Relaxed structures: Ti2GaC

The amount of V in Ti2GaC was varied, by putting it in place of one Ga atom in cells of 32 and 16 atoms. In each cell the atoms and the lattice relaxed.

Ti2GaC (P63/mmc), relaxed in vdW-DF-cx (Quantum ESPRESSO):
{"group": "P6_3/mmc", "cell": {"a": 3.051, "c": 13.275}, "sites": [["C", "2a", 0, 0, 0], ["Ga", "2c", "1/3", "2/3", 0.25], ["Ti", "4f", "1/3", "2/3", 0.5859]]}

V substituting for Ga in Ti2GaC (P63/mmc), 12.5% V, spin-polarized, relaxed in r2SCAN (our DFT code):
{"group": "P-6m2", "cell": {"a": 6.113, "c": 13.443}, "sites": [["C", "2h", "1/3", "2/3", 0.2521], ["C", "6n", 0.3334, 0.1667, 0.2516], ["Ga", "1f", "2/3", "1/3", 0.5], ["Ga", "3j", 0.0068, 0.5034, 0], ["Ga", "3k", 0.1666, 0.3332, 0.5], ["Ti", "2g", 0, 0, 0.3373], ["Ti", "2i", "2/3", "1/3", 0.1632], ["Ti", "6n", 0.1665, 0.3329, 0.1657], ["Ti", "6n", 0.5005, 0.0011, 0.3364], ["V", "1a", 0, 0, 0]]}

V substituting for Ga in Ti2GaC (P63/mmc), 12.5% V, spin-polarized, relaxed in PBEsol (our DFT code):
{"group": "P-6m2", "cell": {"a": 6.058, "c": 13.345}, "sites": [["C", "2h", "1/3", "2/3", 0.2508], ["C", "6n", 0.3332, 0.1666, 0.2511], ["Ga", "1f", "2/3", "1/3", 0.5], ["Ga", "3j", 0.0054, 0.5027, 0], ["Ga", "3k", 0.1664, 0.3329, 0.5], ["Ti", "2g", 0, 0, 0.3369], ["Ti", "2i", "2/3", "1/3", 0.1625], ["Ti", "6n", 0.166, 0.3319, 0.1644], ["Ti", "6n", 0.5002, 0.0004, 0.3358], ["V", "1a", 0, 0, 0]]}

V substituting for Ga in Ti2GaC (P63/mmc), 12.5% V, spin-polarized, relaxed in HSE06 (our DFT code):
{"group": "P-6m2", "cell": {"a": 6.085, "c": 13.462}, "sites": [["C", "2h", "1/3", "2/3", 0.2521], ["C", "6n", 0.3332, 0.1666, 0.2518], ["Ga", "1f", "2/3", "1/3", 0.5], ["Ga", "3j", 0.0048, 0.5024, 0], ["Ga", "3k", 0.1663, 0.3326, 0.5], ["Ti", "2g", 0, 0, 0.3366], ["Ti", "2i", "2/3", "1/3", 0.1646], ["Ti", "6n", 0.1665, 0.3329, 0.1668], ["Ti", "6n", 0.5006, 0.0011, 0.3357], ["V", "1a", 0, 0, 0]]}

V substituting for Ga in Ti2GaC (P63/mmc), 25% V, relaxed in r2SCAN (our DFT code):
16
Lattice="3.0417 0 0 -1.5208 2.6341 0 0 0 26.9708" pbc="T T T"
Ti 1.521 0.878 1.158
V 0 1.756 3.371
Ti 1.521 0.878 5.585
C 0 0 6.835
Ti 0 1.756 7.95
Ga 1.521 0.878 10.161
Ti 0 1.756 12.355
C 0 0 13.505
Ti 1.521 0.878 14.652
Ga 0 1.756 16.857
Ti 1.521 0.878 19.061
C 0 0 20.208
Ti 0 1.756 21.359
Ga 1.521 0.878 23.552
Ti 0 1.756 25.764
C 0 0 26.879

V substituting for Ga in Ti2GaC (P63/mmc), 25% V, relaxed in PBEsol (our DFT code):
16
Lattice="3.0177 0 0 -1.5088 2.6134 0 0 0 26.8084" pbc="T T T"
Ti 1.509 0.871 1.165
V 0 1.742 3.351
Ti 1.509 0.871 5.537
C 0 0 6.768
Ti 0 1.742 7.888
Ga 1.509 0.871 10.088
Ti 0 1.742 12.275
C 0 0 13.418
Ti 1.509 0.871 14.56
Ga 0 1.742 16.755
Ti 1.509 0.871 18.951
C 0 0 20.092
Ti 0 1.742 21.235
Ga 1.509 0.871 23.423
Ti 0 1.742 25.623
C 0 0 26.742

V substituting for Ga in Ti2GaC (P63/mmc), 25% V, relaxed in vdW-DF-cx (Quantum ESPRESSO):
16
Lattice="3.0239 0 0 -1.5119 2.6187 0 0 0 26.7806" pbc="T T T"
Ti 1.512 0.873 1.169
V 0 1.746 3.348
Ti 1.512 0.873 5.526
C 0 0 6.765
Ti 0 1.746 7.889
Ga 1.512 0.873 10.08
Ti 0 1.746 12.257
C 0 0 13.406
Ti 1.512 0.873 14.553
Ga 0 1.746 16.738
Ti 1.512 0.873 18.922
C 0 0 20.069
Ti 0 1.746 21.218
Ga 1.512 0.873 23.396
Ti 0 1.746 25.587
C 0 0 26.711

V substituting for Ga in Ti2GaC (P63/mmc), 25% V, relaxed in HSE06 (our DFT code):
16
Lattice="3.0259 0 0 -1.513 2.6205 0 0 0 26.9516" pbc="T T T"
Ti 1.513 0.874 1.174
V 0 1.747 3.369
Ti 1.513 0.874 5.564
C 0 0 6.82
Ti 0 1.747 7.917
Ga 1.513 0.874 10.146
Ti 0 1.747 12.352
C 0 0 13.494
Ti 1.513 0.874 14.633
Ga 0 1.747 16.845
Ti 1.513 0.874 19.056
C 0 0 20.196
Ti 0 1.747 21.338
Ga 1.513 0.874 23.544
Ti 0 1.747 25.773
C 0 0 26.869
